Au3Cu2 (I4/mmm)

The starting structure is a calculated one from the Alexandria database (agm003194947).

Method
Structure relaxed by r2SCAN in our DFT code. Relaxed separately: PBEsol (our DFT code) and the machine-learned potential MACE-MPA-0.

Computing times, on virtual CPUs of a shared AMD EPYC server
Method | k-points | One run
r2SCAN (our DFT code) | 12×12×12 | 62 s on 1 CPU
r2SCAN (VASP) | 12×12×12 | not given
PBEsol (our DFT code) | 12×12×12 | 37 s on 1 CPU
r2SCAN+D3(BJ)+SOC (our DFT code) | 12×12×12 | 88 s on 2 CPUs
HSE06 (our DFT code) | 11×11×11 | 29 s on 12 CPUs
MACE-MPA-0 | n/a | under 1 s on 1 CPU
One run is the wall time to compute the 5-atom cell from scratch, at fixed geometry with those k-points, plus any analysis of its bands, orbitals and charges, which differs between methods.

The density of states is a broadened average over interpolated bands, and can be 20% or more from the value at the Fermi level itself.

Structure
The crystal is tetragonal (I4/mmm). Its primitive cell in fractional coordinates:
a, b, c = 2.876, 2.876, 9.378 Å; α, β, γ = 81.18°, 98.82°, 90°
Cu 0.5961 0.4039 0.1923
Cu 0.4039 0.5961 0.8077
Au 0 0 0
Au 0.809 0.191 0.618
Au 0.191 0.809 0.382

Properties
Property | r2SCAN | PBEsol | MACE-MPA-0
Formation energy (eV/atom) | −0.052 | −0.049 | −0.042
Volume per atom (Å³) | 15.15 | 14.78 | 15.73
Bulk modulus (GPa) | n/a | 172 | 132
Density of states at E_F (states/eV per atom) | 0.29 | 0.31 | n/a
Highest phonon at Γ (cm⁻¹) | n/a | 202 | 181

It has no band gap in r2SCAN. It has none in HSE06 either.

Stability
At 0 K, PBEsol finds no imaginary vibration at the zone centre.